Relaxed structures: V2TiMoO8

In V2TiMoO8, one O atom in 16 (site 3 of 4) was replaced by N, F or S. All runs used one cell of 24 atoms, in which the atoms and the lattice relaxed.

N substituting for O (site 3 of 4) in V2TiMoO8 (Cmm2), 1 in 16, spin-polarized, relaxed in r2SCAN:
24
Lattice="0 6.5192 0.0161 -6.5566 0 0 3.2783 -3.245 5.8324" pbc="T T T"
O -3.278 5.241 0.038
O 0 4.583 0.061
O -5.268 0.032 1.446
O -1.288 0.032 1.446
Ti -3.278 0.081 1.432
Ti 0 3.199 1.482
O -4.551 3.251 1.451
O -2.005 3.251 1.451
V 0 0.013 2.937
O 0 1.964 2.933
O 0 4.578 2.938
N -3.278 -1.3 3.027
O -3.278 1.269 2.982
V -3.278 3.265 2.957
V -3.278 -0.107 4.217
V 0 3.31 4.318
O -1.344 0.026 4.424
O 1.344 0.026 4.424
O -1.924 3.249 4.422
O 1.924 3.249 4.422
O 0 -1.917 5.825
O -3.278 -1.256 5.815
Mo 0 0.069 5.782
Mo -3.278 3.198 5.793

F substituting for O (site 3 of 4) in V2TiMoO8 (Cmm2), 1 in 16, spin-polarized, relaxed in r2SCAN:
24
Lattice="0 6.561 -0.0123 -6.5271 0 0 3.2636 -3.2915 5.8787" pbc="T T T"
O -3.264 5.276 -0.005
Ti -3.264 0.131 1.373
O -5.228 -0.004 1.469
O -1.299 -0.004 1.469
O -4.539 3.273 1.456
O -1.988 3.273 1.456
Ti 0 3.259 1.557
F -3.264 -1.335 2.939
O -3.264 1.248 2.947
O 0 1.958 2.92
O 0 4.589 2.903
V 0 -0.03 2.987
V -3.264 3.118 2.98
V 0 3.271 4.336
O -1.343 -0.013 4.413
O 1.343 -0.013 4.413
O -1.925 3.269 4.397
O 1.925 3.269 4.397
V -3.264 0.033 4.484
Mo 0 0.068 5.833
Mo -3.264 -3.277 5.859
O 0 -1.973 5.862
O -3.264 -1.329 5.863
O -3.264 1.312 5.85

F substituting for O (site 3 of 4) in V2TiMoO8 (Cmm2), 1 in 16, spin-polarized, relaxed in PBEsol:
24
Lattice="0 6.5654 -0.0067 -6.5516 0 0 3.2758 -3.2889 5.7503" pbc="T T T"
Ti -3.276 0.093 1.331
O -4.558 3.276 1.449
O -1.994 3.276 1.449
O -5.241 -0.003 1.461
O -1.311 -0.003 1.461
Ti 0 3.265 1.52
F -3.276 -1.334 2.882
V 0 -0.017 2.931
O -3.276 1.275 2.888
O 0 1.935 2.883
O 0 4.617 2.876
V -3.276 3.113 2.962
V 0 3.279 4.232
O -1.37 0.001 4.298
O 1.37 0.001 4.298
O -1.911 3.264 4.284
O 1.911 3.264 4.284
V -3.276 0.058 4.398
Mo -3.276 -3.265 5.728
O 0 -1.958 5.717
O -3.276 -1.33 5.699
Mo 0 0.049 5.693
O -3.276 1.333 5.717
O 0 1.977 5.737

S substituting for O (site 3 of 4) in V2TiMoO8 (Cmm2), 1 in 16, spin-polarized, relaxed in r2SCAN:
24
Lattice="0 6.7029 0.0024 -6.5113 0 0 3.2557 -3.3494 6.0069" pbc="T T T"
Mo 0 0.126 0.03
O -3.256 5.365 0.017
O 0 4.702 0.112
Ti -3.256 0.213 1.324
O -4.531 3.234 1.425
O -1.981 3.234 1.425
O -5.216 0.079 1.497
O -1.295 0.079 1.497
Ti 0 3.502 1.628
O -3.256 1.243 2.947
S -3.256 -1.452 2.978
V 0 0.103 3.026
O 0 2.044 2.975
O 0 4.714 2.977
V -3.256 3.032 3.15
V 0 3.312 4.448
O -1.942 3.186 4.531
O 1.942 3.186 4.531
V -3.256 0.093 4.608
O -1.306 0.091 4.611
O 1.306 0.091 4.611
O 0 -2.002 5.847
O -3.256 -1.408 5.92
Mo 0 0.121 5.995

S substituting for O (site 3 of 4) in V2TiMoO8 (Cmm2), 1 in 16, spin-polarized, relaxed in PBEsol:
24
Lattice="0 6.6627 -0.0026 -6.5639 0 0 3.282 -3.3337 5.827" pbc="T T T"
O 0 4.704 0.076
Ti -3.282 0.231 1.282
O -4.57 3.222 1.412
O -1.994 3.222 1.412
O -5.281 0.094 1.48
O -1.283 0.094 1.48
Ti 0 3.331 1.5
S -3.282 -1.468 2.863
O -3.282 1.257 2.91
O 0 1.997 2.932
O 0 4.677 2.904
V 0 0.052 2.953
V -3.282 3.048 3.206
V 0 3.342 4.231
O -1.348 0.088 4.405
O 1.348 0.088 4.405
O -1.868 3.212 4.412
O 1.868 3.212 4.412
V -3.282 0.046 4.472
O 0 -1.96 5.64
O -3.282 -1.359 5.752
Mo 0 0.111 5.811
O 0 2.031 5.814
Mo -3.282 3.337 5.782
